Monoclinic Ta2Nb5N7 from first principles

The starting structure is that of NbN (Fm-3m), with 2/7 of the Nb replaced by Ta in one ordered arrangement.

Method
PBEsol: plane-wave DFT (VASP), gave the structure
MACE-MPA-0: machine-learned potential, relaxed for itself

Computing times, on virtual CPUs of a shared server
Method | k-points | One run
PBEsol (VASP) | 10×10×3 | 3.1 min on 8 CPUs
MACE-MPA-0 | n/a | under 1 s on 1 CPU
One run is the wall time to compute the 14-atom cell from scratch, at fixed geometry with those k-points, plus any analysis of its bands, orbitals and charges, which differs between methods.

A machine-learned potential finds that this structure, once disturbed, distorts and gains at least 20 meV per atom. The density of states is a broadened average over interpolated bands, and can be 20% or more from the value at the Fermi level itself.

Structure
Monoclinic, C2/m (No. 12), with a = 10.240 Å, b = 3.074 Å, c = 9.414 Å, β = 96.3°
N 4i (0.1482, 0, 0.060), 4i (0.4327, 0, 0.207), 2c (0, 0, 1/2), 4i (0.2883, 0, 0.624)
Nb 4i (0.7815, 0, 0.155), 4i (0.0796, 0, 0.278), 2b (0, 1/2, 0)
Ta 4i (0.3587, 0, 0.411)

Properties
Property | Method and value
Formation energy (eV/atom) | PBEsol gives −1.199, MACE-MPA-0 gives −0.959
Volume per atom (Å³) | PBEsol gives 10.52, MACE-MPA-0 gives 11.23
Bulk modulus (GPa) | MACE-MPA-0 gives 224
Density of states within 0.4 eV of E_F (states/eV per atom) | PBEsol gives 0.38

It has no band gap in PBEsol, and the states at the Fermi level are mainly Nb d.

Stability
At 0 K, MACE-MPA-0 finds it unstable, with imaginary vibration at the zone centre (down to 80i cm⁻¹).